Trigonal AuAlP2 from first principles

AuAlP2 was modelled from GaAlBi2 (P-4m2; itself made from GaBi by substitution) by replacing Bi by N, then rearranging the Al and Ga atoms into a pattern of space group R3m, then replacing Ga by Au, then replacing N by P.

PBE: plane-wave DFT (VASP), gave the structure
PET-OMat-S: machine-learned potential, relaxed for itself

Computing times, on virtual CPUs of a shared server
Method | k-points | One run
PBE (VASP) | 10×10×10 | 68 s on 1 CPU
r2SCAN (VASP) | 10×10×10 | 3.6 min on 1 CPU
PET-OMat-S | n/a | under 1 s on 1 CPU
One run is the wall time to compute the 4-atom cell from scratch, at fixed geometry with those k-points, plus any analysis of its bands, orbitals and charges, which differs between methods.

The density of states is a broadened average over interpolated bands, and can be 20% or more from the value at the Fermi level itself. The formation energy's elemental references include orthorhombic P. The Fermi velocity is from interpolated bands, which at times puts it 10 to 20% too low.

The crystal is trigonal, R3m (No. 160, hexagonal axes), with a = 3.852 Å, c = 19.786 Å. Its sites are Al 3a (0, 0, 0.0009); Au 3a (0, 0, 0.4976); P 3a (0, 0, 0.8790), 3a (0, 0, 0.3726).

At 0 K, PET-OMat-S finds no imaginary vibration in a supercell of 32 atoms.

Formation energy (eV/atom): PBE gives −0.148, PET-OMat-S gives −0.156
Volume per atom (Å³): PBE gives 21.19, PET-OMat-S gives 21.25
Bulk modulus (GPa): PET-OMat-S gives 82
Density of states at E_F (states/eV per atom): PBE gives 0.49
Mean Fermi velocity (10⁵ m/s): PBE gives 5.4

It has no band gap in PBE, and the states at the Fermi level are mainly P p and Au d.